Relaxed structures: Co2Pt2NiAl5

A uniaxial stress strained Co2Pt2NiAl5 along [010]. Positive strain is tensile. Indices refer to the conventional cell of the ordered crystal (Amm2). The atoms and the rest of the lattice relaxed, so that the only stress is the imposed one.

Co2Pt2NiAl5 (Amm2), spin-polarized, relaxed in PBEsol:
{"group": "Amm2", "cell": {"a": 2.941, "b": 4.153, "c": 20.772}, "sites": [["Al", "2a", 0, 0, 0.0015], ["Al", "2a", 0, 0, 0.1921], ["Al", "2a", 0, 0, 0.4067], ["Al", "2a", 0, 0, 0.5924], ["Al", "2a", 0, 0, 0.8082], ["Co", "2b", 0.5, 0, 0.097], ["Co", "2b", 0.5, 0, 0.5002], ["Ni", "2b", 0.5, 0, 0.9063], ["Pt", "2b", 0.5, 0, 0.2994], ["Pt", "2b", 0.5, 0, 0.6962]]}

Co2Pt2NiAl5 (Amm2), -1.2% uniaxial strain along [010], spin-polarized, relaxed in PBEsol:
{"group": "Amm2", "cell": {"a": 2.983, "b": 4.103, "c": 20.669}, "sites": [["Al", "2a", 0, 0, 0.0014], ["Al", "2a", 0, 0, 0.1923], ["Al", "2a", 0, 0, 0.4067], ["Al", "2a", 0, 0, 0.5925], ["Al", "2a", 0, 0, 0.8077], ["Co", "2b", 0.5, 0, 0.0972], ["Co", "2b", 0.5, 0, 0.5003], ["Ni", "2b", 0.5, 0, 0.9057], ["Pt", "2b", 0.5, 0, 0.2998], ["Pt", "2b", 0.5, 0, 0.6963]]}

Co2Pt2NiAl5 (Amm2), +1.2% uniaxial strain along [010], spin-polarized, relaxed in PBEsol:
{"group": "Amm2", "cell": {"a": 2.882, "b": 4.202, "c": 20.967}, "sites": [["Al", "2a", 0, 0, 0.0016], ["Al", "2a", 0, 0, 0.1916], ["Al", "2a", 0, 0, 0.4065], ["Al", "2a", 0, 0, 0.5924], ["Al", "2a", 0, 0, 0.8093], ["Co", "2b", 0.5, 0, 0.0967], ["Co", "2b", 0.5, 0, 0.5003], ["Ni", "2b", 0.5, 0, 0.9071], ["Pt", "2b", 0.5, 0, 0.2984], ["Pt", "2b", 0.5, 0, 0.6962]]}

Co2Pt2NiAl5 (Amm2), +2.4% uniaxial strain along [010], spin-polarized, relaxed in PBEsol:
{"group": "Amm2", "cell": {"a": 2.833, "b": 4.252, "c": 21.126}, "sites": [["Al", "2a", 0, 0, 0.0019], ["Al", "2a", 0, 0, 0.1908], ["Al", "2a", 0, 0, 0.4064], ["Al", "2a", 0, 0, 0.5923], ["Al", "2a", 0, 0, 0.8099], ["Co", "2b", 0.5, 0, 0.0964], ["Co", "2b", 0.5, 0, 0.5001], ["Ni", "2b", 0.5, 0, 0.9075], ["Pt", "2b", 0.5, 0, 0.2978], ["Pt", "2b", 0.5, 0, 0.6969]]}

Co2Pt2NiAl5 (Amm2), +2.4% uniaxial strain along [010], other dimensions held, spin-polarized, relaxed in PBEsol:
{"group": "Amm2", "cell": {"a": 2.941, "b": 4.252, "c": 20.772}, "sites": [["Al", "2a", 0, 0, 0.0014], ["Al", "2a", 0, 0, 0.1926], ["Al", "2a", 0, 0, 0.4066], ["Al", "2a", 0, 0, 0.5925], ["Al", "2a", 0, 0, 0.8075], ["Co", "2b", 0.5, 0, 0.0971], ["Co", "2b", 0.5, 0, 0.5001], ["Ni", "2b", 0.5, 0, 0.9059], ["Pt", "2b", 0.5, 0, 0.3002], ["Pt", "2b", 0.5, 0, 0.6962]]}
